CaLaAgTe3 (P21/m)

The starting structure is a calculated one from the Alexandria database (agm005035696).

The geometry is from r2SCAN (VASP, 450 eV cutoff) under symmetry constraints. Single-point runs followed with the hybrid HSE06 (VASP). Values from PBEsol (VASP) follow a separate relaxation.

Computing times, on virtual CPUs of a shared Intel Xeon server
Method | k-points | One run
r2SCAN (VASP) | 3×6×3 | 3.3 min on 6 CPUs
PBEsol (VASP) | 3×6×3 | 4.6 min on 2 CPUs
r2SCANh (VASP) | 2×3×2 | 4.1 min on 12 CPUs
HSE06 (VASP) | 2×3×2 | 3.9 min on 12 CPUs
One run is the wall time to compute the 12-atom cell from scratch, at fixed geometry with those k-points, plus any analysis of its bands, orbitals and charges, which differs between methods.

Spin-orbit coupling is left out of the properties listed below, though the crystal holds Te.

Band gap (eV): r2SCAN gives 1.04, HSE06 gives 1.35, PBEsol gives 0.55
Formation energy (eV/atom): r2SCAN gives −1.455, PBEsol gives −1.231
Volume per atom (Å³): r2SCAN gives 31.88, PBEsol gives 30.21
Bulk modulus (GPa): r2SCAN gives 39, PBEsol gives 40
Harmonic-mean electron mass (m_e): r2SCAN gives 0.423
Harmonic-mean hole mass (m_e): r2SCAN gives 0.45

In r2SCAN the gap is indirect; the valence edge is mainly Te p. PBEsol in the program GPAW has no result, as it didn't converge within the allowed steps. LDA in the program GPAW has no result, as it didn't converge within the allowed steps.

At 0 K, PBEsol finds no imaginary vibration at the zone centre.

{"space_group": "P21/m (No. 11)", "abc_angstrom": [9.05, 4.39, 9.865], "angles": [90, 102.6, 90], "sites": [["Ca", "2e", 0.3328, 0.25, 0.3332], ["Ag", "2e", 0.08, 0.75, 0.0786], ["Te", "2e", 0.0872, 0.75, 0.3682], ["Te", "2e", 0.4158, 0.25, 0.6608], ["Te", "2e", 0.2505, 0.25, 0.0013], ["La", "2e", 0.8155, 0.25, 0.26]]}

Ca has 6 Te at 3.15 to 3.20 Å.